Relaxed structures: Mn2AlB2

In Mn2AlB2, one Al atom in 5 was replaced by Mg, Cr or Pd. All runs used one cell of 25 atoms, in which the atoms and the lattice relaxed.

Mg substituting for Al in Mn2AlB2 (Cmmm), 1 in 5, spin-polarized, relaxed in r2SCAN:
{"group": "C2/m", "cell": {"a": 6.353, "b": 11.164, "c": 6.384, "beta": 90.43}, "sites": [["Al", "4i", 0.0999, 0.5, 0.7993], ["Al", "4i", 0.1973, 0, 0.5971], ["B", "4g", 0, 0.2074, 0], ["B", "8j", 0.0999, 0.2958, 0.7989], ["B", "8j", 0.2012, 0.205, 0.6007], ["Mg", "2a", 0, 0, 0], ["Mn", "4h", 0, 0.3574, 0.5], ["Mn", "8j", 0.1001, 0.1521, 0.3023], ["Mn", "8j", 0.1984, 0.3529, 0.0997]]}

Mg substituting for Al in Mn2AlB2 (Cmmm), 1 in 5, spin-polarized, relaxed in PBEsol:
{"group": "C2/m", "cell": {"a": 6.314, "b": 11.14, "c": 6.376, "beta": 90.75}, "sites": [["Al", "4i", 0.0988, 0.5, 0.8002], ["Al", "4i", 0.1995, 0, 0.5988], ["B", "4g", 0, 0.2069, 0], ["B", "8j", 0.1009, 0.295, 0.7995], ["B", "8j", 0.2002, 0.2055, 0.6], ["Mg", "2a", 0, 0, 0], ["Mn", "4h", 0, 0.3545, 0.5], ["Mn", "8j", 0.1002, 0.1487, 0.3031], ["Mn", "8j", 0.1978, 0.3513, 0.1011]]}

Mg substituting for Al in Mn2AlB2 (Cmmm), 1 in 5, spin-polarized, relaxed in HSE06 (doubtful):
{"group": "C2/m", "cell": {"a": 6.993, "b": 11.239, "c": 6.735, "beta": 92.8}, "sites": [["Al", "4i", 0.1039, 0.5, 0.6991], ["Al", "4i", 0.1989, 0, 0.901], ["B", "4h", 0, 0.2139, 0.5], ["B", "8j", 0.1015, 0.2905, 0.7004], ["B", "8j", 0.1997, 0.2106, 0.9002], ["Mg", "2c", 0, 0, 0.5], ["Mn", "4g", 0, 0.3565, 0], ["Mn", "8j", 0.0991, 0.147, 0.1984], ["Mn", "8j", 0.1992, 0.3552, 0.3982]]}

Cr substituting for Al in Mn2AlB2 (Cmmm), 1 in 5, spin-polarized, relaxed in r2SCAN:
{"group": "C2/m", "cell": {"a": 6.323, "b": 11.179, "c": 6.37, "beta": 90.55}, "sites": [["Al", "4i", 0.1086, 0.5, 0.8035], ["Al", "4i", 0.1963, 0, 0.6061], ["B", "4g", 0, 0.2028, 0], ["B", "8j", 0.1008, 0.2953, 0.8008], ["B", "8j", 0.2009, 0.2058, 0.6], ["Cr", "2a", 0, 0, 0], ["Mn", "4h", 0, 0.3557, 0.5], ["Mn", "8j", 0.0983, 0.1507, 0.3017], ["Mn", "8j", 0.2002, 0.3513, 0.1021]]}

Cr substituting for Al in Mn2AlB2 (Cmmm), 1 in 5, spin-polarized, relaxed in PBEsol:
{"group": "C2/m", "cell": {"a": 6.282, "b": 11.1, "c": 6.36, "beta": 90.93}, "sites": [["Al", "4i", 0.1065, 0, 0.3027], ["Al", "4i", 0.1984, 0.5, 0.106], ["B", "4h", 0, 0.2974, 0.5], ["B", "8j", 0.1, 0.2056, 0.3006], ["B", "8j", 0.2002, 0.2941, 0.0999], ["Cr", "2d", 0, 0.5, 0.5], ["Mn", "4g", 0, 0.1456, 0], ["Mn", "8j", 0.0988, 0.3528, 0.7994], ["Mn", "8j", 0.201, 0.147, 0.6004]]}

Pd substituting for Al in Mn2AlB2 (Cmmm), 1 in 5, spin-polarized, relaxed in r2SCAN (doubtful):
{"group": "C2/m", "cell": {"a": 6.701, "b": 11.134, "c": 6.601, "beta": 91.01}, "sites": [["Al", "4i", 0.1042, 0.5, 0.7026], ["Al", "4i", 0.2078, 0, 0.8908], ["B", "4h", 0, 0.2006, 0.5], ["B", "8j", 0.0992, 0.2909, 0.6987], ["B", "8j", 0.1999, 0.2073, 0.9004], ["Mn", "4g", 0, 0.3527, 0], ["Mn", "8j", 0.1014, 0.1456, 0.1936], ["Mn", "8j", 0.1923, 0.3498, 0.4], ["Pd", "2c", 0, 0, 0.5]]}

Pd substituting for Al in Mn2AlB2 (Cmmm), 1 in 5, spin-polarized, relaxed in PBEsol (doubtful: it relaxed to a cell whose proportions differ from the given one's by over 8%):
{"group": "C2/m", "cell": {"a": 6.305, "b": 11.263, "c": 6.347, "beta": 90.57}, "sites": [["Al", "4i", 0.1098, 0.5, 0.8038], ["Al", "4i", 0.1953, 0, 0.6079], ["B", "4g", 0, 0.203, 0], ["B", "8j", 0.1015, 0.2954, 0.8004], ["B", "8j", 0.2016, 0.2061, 0.5998], ["Mn", "4h", 0, 0.3542, 0.5], ["Mn", "8j", 0.0973, 0.1537, 0.3064], ["Mn", "8j", 0.1957, 0.3477, 0.1032], ["Pd", "2a", 0, 0, 0]]}

Pd substituting for Al in Mn2AlB2 (Cmmm), 1 in 5, spin-polarized, relaxed in HSE06 (doubtful):
{"group": "C2/m", "cell": {"a": 7.022, "b": 11.127, "c": 6.722, "beta": 93.32}, "sites": [["Al", "4i", 0.1075, 0, 0.1958], ["Al", "4i", 0.1954, 0.5, 0.3899], ["B", "4g", 0, 0.2944, 0], ["B", "8j", 0.1012, 0.2106, 0.1987], ["B", "8j", 0.1995, 0.2899, 0.3991], ["Mn", "4h", 0, 0.1417, 0.5], ["Mn", "8j", 0.1003, 0.3537, 0.6952], ["Mn", "8j", 0.196, 0.1468, 0.8992], ["Pd", "2b", 0, 0.5, 0]]}
